Hexagonal EuZnP from first principles

The starting structure is that of CeAuSb (P-3m1), with Ce replaced by Eu, Au replaced by Zn, and Sb replaced by P.

VASP relaxed the atoms and the lattice in PBE+U, with PBE PAW potentials (P, Zn, Eu), a 520 eV cutoff, Gaussian smearing of 0.1 eV, U = 6 eV on Eu f and 8×8×2 k-points along the computed cell's own vectors. The spins are collinear and spin–orbit coupling is left out, so no moment has an orbital part. An atom's moment is the part within a sphere round it, so the atoms' moments needn't add up to the cell's. In a test, a search of spin orders like the one below ended with antiparallel spins for three in four known antiferromagnets, and with parallel ones for seven in eight ferromagnets.

Computing times, on virtual CPUs of a shared server
Method | k-points | Work | Runs | Total CPU time
PBE+U (VASP) | 8×8×2 | 1 cell of 12 atoms, relaxed | 8 | 53 h
A total includes any relaxation, mostly from another method's geometry, and further runs for band edges, spin states, other properties or references, whose cells and meshes can differ.

The PBE+U formation energy is against the pure elements, each relaxed by the same method, and has no fitted corrections. In a test on known compounds, such values lay typically 0.05 eV per atom from measured enthalpies, and over 0.18 in one case of ten. It doesn't show whether the crystal is stable against other compounds.

Property | Method and value
Net spin moment of the 12-atom cell | PBE+U gives 28.27 μB
Formation energy | PBE+U gives −0.740 eV/atom
Volume | PBE+U gives 21.97 Å³ per atom

In PBE+U the state given has parallel spins, and no gap or one of under 0.1 eV. Its spins started with sizes of 7 μB on Eu. The crystal was first relaxed from a start with parallel spins, and two other patterns of signs were then tried at that geometry. The first state is the one given. The nearest other had antiparallel spins that cancel, and lay within 1 meV per atom of Eu of it, above or below. So small a difference leaves the true order open. The relaxation kept the symmetry of the atoms and their starting spins. Any distortions of under 0.02 Å were then averaged out. The crystal started in the space group P-3m1 and ended in P63/mmc.

The crystal is hexagonal, P63/mmc (No. 194), with a = 4.182 Å, c = 17.407 Å. These and the sites are of the conventional cell, and the computed one has 12 atoms.

Element | Site | Position | Spin moment in PBE+U (μB)
P | 4f | 1/3, 2/3, 0.1144 | −0.04
Zn | 4f | 2/3, 1/3, 0.1464 | 0.00
Eu | 2a | 0, 0, 0 | 6.74
Eu | 2b | 0, 0, 1/4 | 6.71